Relaxed structures: In3As2Sb

One point defect at a time was put into In3As2Sb: As vacancy (site 1 of 2); Sb vacancy; As-on-Sb antisite. The perfect cell has 36 atoms. Its lattice was held, and the atoms relaxed.

A neutral As vacancy (site 1 of 2) in In3As2Sb (P63mc), 36-atom cell, relaxed in r2SCAN:
{"group": "P31m", "cell": {"a": 7.646, "c": 21.838}, "sites": [["As", "1a", 0, 0, 0.0465], ["As", "2b", "1/3", "2/3", 0.0381], ["As", "2b", "1/3", "2/3", 0.7102], ["As", "3c", 0, 0.3259, 0.5527], ["As", "3c", 0, 0.337, 0.2048], ["In", "1a", 0, 0, 0.1688], ["In", "1a", 0, 0, 0.5068], ["In", "1a", 0, 0, 0.7754], ["In", "2b", "1/3", "2/3", 0.1621], ["In", "2b", "1/3", "2/3", 0.5153], ["In", "2b", "1/3", "2/3", 0.8315], ["In", "3c", 0, 0.3219, 0.677], ["In", "3c", 0, 0.3238, 0.0002], ["In", "3c", 0, 0.3387, 0.3276], ["Sb", "1a", 0, 0, 0.3757], ["Sb", "2b", "1/3", "2/3", 0.382], ["Sb", "3c", 0, 0.2959, 0.8678]]}

A neutral As vacancy (site 1 of 2) in In3As2Sb (P63mc), 36-atom cell, relaxed in PBEsol:
{"group": "P31m", "cell": {"a": 7.612, "c": 21.725}, "sites": [["As", "1a", 0, 0, 0.047], ["As", "2b", "1/3", "2/3", 0.0369], ["As", "2b", "1/3", "2/3", 0.711], ["As", "3c", 0, 0.3255, 0.5536], ["As", "3c", 0, 0.3378, 0.2046], ["In", "1a", 0, 0, 0.1693], ["In", "1a", 0, 0, 0.5071], ["In", "1a", 0, 0, 0.7695], ["In", "2b", "1/3", "2/3", 0.1612], ["In", "2b", "1/3", "2/3", 0.5167], ["In", "2b", "1/3", "2/3", 0.8326], ["In", "3c", 0, 0.3201, 0.6783], ["In", "3c", 0, 0.3224, 0.9994], ["In", "3c", 0, 0.3397, 0.3275], ["Sb", "1a", 0, 0, 0.3757], ["Sb", "2b", "1/3", "2/3", 0.3829], ["Sb", "3c", 0, 0.2878, 0.867]]}

A neutral Sb vacancy in In3As2Sb (P63mc), 36-atom cell, spin-polarized, relaxed in r2SCAN:
{"group": "P31m", "cell": {"a": 7.646, "c": 21.838}, "sites": [["As", "1a", 0, 0, 0.2033], ["As", "1a", 0, 0, 0.5409], ["As", "2b", "1/3", "2/3", 0.2036], ["As", "2b", "1/3", "2/3", 0.5478], ["As", "3c", 0, 0.6591, 0.0419], ["As", "3c", 0, 0.6746, 0.7076], ["In", "1a", 0, 0, 0.0277], ["In", "1a", 0, 0, 0.3265], ["In", "1a", 0, 0, 0.6619], ["In", "2b", "1/3", "2/3", 0.3257], ["In", "2b", "1/3", "2/3", 0.6716], ["In", "2b", "1/3", "2/3", 0.997], ["In", "3c", 0, 0.6631, 0.5069], ["In", "3c", 0, 0.6649, 0.1656], ["In", "3c", 0, 0.736, 0.8301], ["Sb", "2b", "1/3", "2/3", 0.8679], ["Sb", "3c", 0, 0.6653, 0.3757]]}

A neutral Sb vacancy in In3As2Sb (P63mc), 36-atom cell, spin-polarized, relaxed in PBEsol:
{"group": "P31m", "cell": {"a": 7.612, "c": 21.725}, "sites": [["As", "1a", 0, 0, 0.2031], ["As", "1a", 0, 0, 0.5406], ["As", "2b", "1/3", "2/3", 0.203], ["As", "2b", "1/3", "2/3", 0.5487], ["As", "3c", 0, 0.6586, 0.0411], ["As", "3c", 0, 0.6756, 0.7085], ["In", "1a", 0, 0, 0.0264], ["In", "1a", 0, 0, 0.3264], ["In", "1a", 0, 0, 0.6618], ["In", "2b", "1/3", "2/3", 0.3251], ["In", "2b", "1/3", "2/3", 0.673], ["In", "2b", "1/3", "2/3", 0.996], ["In", "3c", 0, 0.6623, 0.5074], ["In", "3c", 0, 0.6655, 0.1649], ["In", "3c", 0, 0.7402, 0.8313], ["Sb", "2b", "1/3", "2/3", 0.8667], ["Sb", "3c", 0, 0.6649, 0.3759]]}

A neutral As-on-Sb antisite in In3As2Sb (P63mc), 36-atom cell, relaxed in r2SCAN:
{"group": "P31m", "cell": {"a": 7.646, "c": 21.838}, "sites": [["As", "1a", 0, 0, 0.2051], ["As", "1a", 0, 0, 0.5442], ["As", "1a", 0, 0, 0.8758], ["As", "2b", "1/3", "2/3", 0.2031], ["As", "2b", "1/3", "2/3", 0.5468], ["As", "3c", 0, 0.6693, 0.0424], ["As", "3c", 0, 0.6699, 0.7074], ["In", "1a", 0, 0, 0.3267], ["In", "1a", 0, 0, 0.6661], ["In", "1a", 0, 0, 0.9996], ["In", "2b", "1/3", "2/3", 0.005], ["In", "2b", "1/3", "2/3", 0.3247], ["In", "2b", "1/3", "2/3", 0.6695], ["In", "3c", 0, 0.665, 0.507], ["In", "3c", 0, 0.6688, 0.1646], ["In", "3c", 0, 0.6825, 0.8294], ["Sb", "2b", "1/3", "2/3", 0.8753], ["Sb", "3c", 0, 0.6651, 0.3762]]}

A neutral As-on-Sb antisite in In3As2Sb (P63mc), 36-atom cell, relaxed in PBEsol:
{"group": "P31m", "cell": {"a": 7.612, "c": 21.725}, "sites": [["As", "1a", 0, 0, 0.2053], ["As", "1a", 0, 0, 0.5439], ["As", "1a", 0, 0, 0.876], ["As", "2b", "1/3", "2/3", 0.2029], ["As", "2b", "1/3", "2/3", 0.5468], ["As", "3c", 0, 0.6693, 0.0423], ["As", "3c", 0, 0.67, 0.7073], ["In", "1a", 0, 0, 0.327], ["In", "1a", 0, 0, 0.6659], ["In", "1a", 0, 0, 0.9997], ["In", "2b", "1/3", "2/3", 0.005], ["In", "2b", "1/3", "2/3", 0.3246], ["In", "2b", "1/3", "2/3", 0.6697], ["In", "3c", 0, 0.6648, 0.5069], ["In", "3c", 0, 0.6689, 0.1647], ["In", "3c", 0, 0.6825, 0.8294], ["Sb", "2b", "1/3", "2/3", 0.8753], ["Sb", "3c", 0, 0.6648, 0.3763]]}
